Relaxed structures: In2GaAlO6

Biaxial strain was applied to In2GaAlO6 in the (001) plane. Positive strain is tensile. Indices refer to the conventional cell of the ordered crystal (Cm). The atoms and the rest of the lattice relaxed, so that the only stress is the imposed one.

In2GaAlO6 (Cm), +1% biaxial strain in the (001) plane, relaxed in PBE:
{"group": "Cm", "cell": {"a": 12.859, "b": 3.253, "c": 6.066, "beta": 102.18}, "sites": [["Al", "2a", 0.1579, 0.5, 0.3097], ["Ga", "2a", 0.0966, 0, 0.8032], ["In", "2a", 0.3397, 0, 0.6674], ["In", "2a", 0.4201, 0.5, 0.1965], ["O", "2a", 0.0131, 0.5, 0.2882], ["O", "2a", 0.0149, 0.5, 0.7685], ["O", "2a", 0.1551, 0, 0.1192], ["O", "2a", 0.1652, 0, 0.5528], ["O", "2a", 0.3106, 0.5, 0.4102], ["O", "2a", 0.3268, 0.5, 0.8841]]}

In2GaAlO6 (Cm), +2% biaxial strain in the (001) plane, relaxed in PBE:
{"group": "Cm", "cell": {"a": 12.989, "b": 3.286, "c": 6.046, "beta": 103.22}, "sites": [["Al", "2a", 0.1581, 0.5, 0.3061], ["Ga", "2a", 0.0947, 0, 0.799], ["In", "2a", 0.3385, 0, 0.6751], ["In", "2a", 0.4208, 0.5, 0.2097], ["O", "2a", 0.014, 0.5, 0.7575], ["O", "2a", 0.0142, 0.5, 0.2775], ["O", "2a", 0.1552, 0, 0.117], ["O", "2a", 0.1651, 0, 0.5533], ["O", "2a", 0.31, 0.5, 0.4145], ["O", "2a", 0.3295, 0.5, 0.8901]]}

In2GaAlO6 (Cm), +3% biaxial strain in the (001) plane, relaxed in PBE:
{"group": "Cm", "cell": {"a": 13.117, "b": 3.318, "c": 6.017, "beta": 103.92}, "sites": [["Al", "2a", 0.158, 0.5, 0.3037], ["Ga", "2a", 0.0928, 0, 0.7957], ["In", "2a", 0.3377, 0, 0.6801], ["In", "2a", 0.4224, 0.5, 0.2199], ["O", "2a", 0.013, 0.5, 0.7495], ["O", "2a", 0.0148, 0.5, 0.2705], ["O", "2a", 0.1545, 0, 0.1155], ["O", "2a", 0.1652, 0, 0.5544], ["O", "2a", 0.3093, 0.5, 0.4163], ["O", "2a", 0.3324, 0.5, 0.8944]]}

In2GaAlO6 (Cm), +3% biaxial strain in the (001) plane, other dimensions held, relaxed in PBE:
{"group": "Cm", "cell": {"a": 13.113, "b": 3.318, "c": 6.082, "beta": 101.36}, "sites": [["Al", "2a", 0.3427, 0, 0.6924], ["Ga", "2a", 0.4075, 0.5, 0.1981], ["In", "2a", 0.0769, 0, 0.7989], ["In", "2a", 0.1623, 0.5, 0.3317], ["O", "2a", 0.1652, 0, 0.1141], ["O", "2a", 0.1911, 0, 0.5922], ["O", "2a", 0.3341, 0.5, 0.4428], ["O", "2a", 0.3479, 0.5, 0.8822], ["O", "2a", 0.486, 0, 0.2344], ["O", "2a", 0.4864, 0, 0.7132]]}
